Relaxed structures: Al4PAsSb2

One point defect at a time was put into Al4PAsSb2: Al vacancy (next to 1 As and 3 Sb); As-on-P antisite; As vacancy. The perfect cell has 32 atoms. Its lattice was held, and the atoms relaxed.

A neutral Al vacancy (next to 1 As and 3 Sb) in Al4PAsSb2 (R3m), 32-atom cell, spin-polarized, relaxed in PBE (VASP):
{"group": "R3m", "cell": {"a": 8.379, "c": 41.133}, "sites": [["Al", "3a", 0, 0, 0.2491], ["Al", "3a", 0, 0, 0.5072], ["Al", "3a", 0, 0, 0.7499], ["Al", "9b", 0.0003, 0.5002, 0.5079], ["Al", "9b", 0.0016, 0.5008, 0.7477], ["Al", "9b", 0.0074, 0.5037, 0.9947], ["Al", "9b", 0.17, 0.3401, 0.5828], ["As", "3a", 0, 0, 0.9365], ["As", "9b", 0.167, 0.3341, 0.2675], ["P", "3a", 0, 0, 0.1907], ["P", "9b", 0.0002, 0.5001, 0.1906], ["Sb", "3a", 0, 0, 0.4407], ["Sb", "3a", 0, 0, 0.6849], ["Sb", "9b", 0.0442, 0.5221, 0.6826], ["Sb", "9b", 0.1679, 0.3358, 0.7754]]}

A neutral As-on-P antisite in Al4PAsSb2 (R3m), 32-atom cell, relaxed in PBE (VASP):
{"group": "R3m", "cell": {"a": 8.379, "c": 41.133}, "sites": [["Al", "3a", 0, 0, 0.2496], ["Al", "3a", 0, 0, 0.5067], ["Al", "3a", 0, 0, 0.7497], ["Al", "3a", 0, 0, 0.9941], ["Al", "9b", 0.0002, 0.5001, 0.7504], ["Al", "9b", 0.0076, 0.5038, 0.5065], ["Al", "9b", 0.1668, 0.3336, 0.3274], ["Al", "9b", 0.1669, 0.3337, 0.5816], ["As", "3a", 0, 0, 0.1897], ["As", "3a", 0, 0, 0.9337], ["As", "9b", 0.1672, 0.3344, 0.2672], ["P", "9b", 0.1667, 0.3335, 0.5234], ["Sb", "3a", 0, 0, 0.4416], ["Sb", "3a", 0, 0, 0.6851], ["Sb", "9b", 0.0016, 0.5008, 0.4413], ["Sb", "9b", 0.1667, 0.3334, 0.0187]]}

A neutral As vacancy in Al4PAsSb2 (R3m), 32-atom cell, spin-polarized, relaxed in PBE (VASP):
{"group": "R3m", "cell": {"a": 8.379, "c": 41.133}, "sites": [["Al", "3a", 0, 0, 0.2495], ["Al", "3a", 0, 0, 0.5082], ["Al", "3a", 0, 0, 0.751], ["Al", "3a", 0, 0, 0.9691], ["Al", "9b", 0.0003, 0.5001, 0.5084], ["Al", "9b", 0.0067, 0.5033, 0.9958], ["Al", "9b", 0.0073, 0.5037, 0.7482], ["Al", "9b", 0.1672, 0.3344, 0.5856], ["As", "9b", 0.0022, 0.5011, 0.9356], ["P", "3a", 0, 0, 0.1913], ["P", "9b", 0.1684, 0.3368, 0.5263], ["Sb", "3a", 0, 0, 0.4389], ["Sb", "3a", 0, 0, 0.6861], ["Sb", "9b", 0.0312, 0.5156, 0.6817], ["Sb", "9b", 0.1674, 0.3348, 0.7758]]}
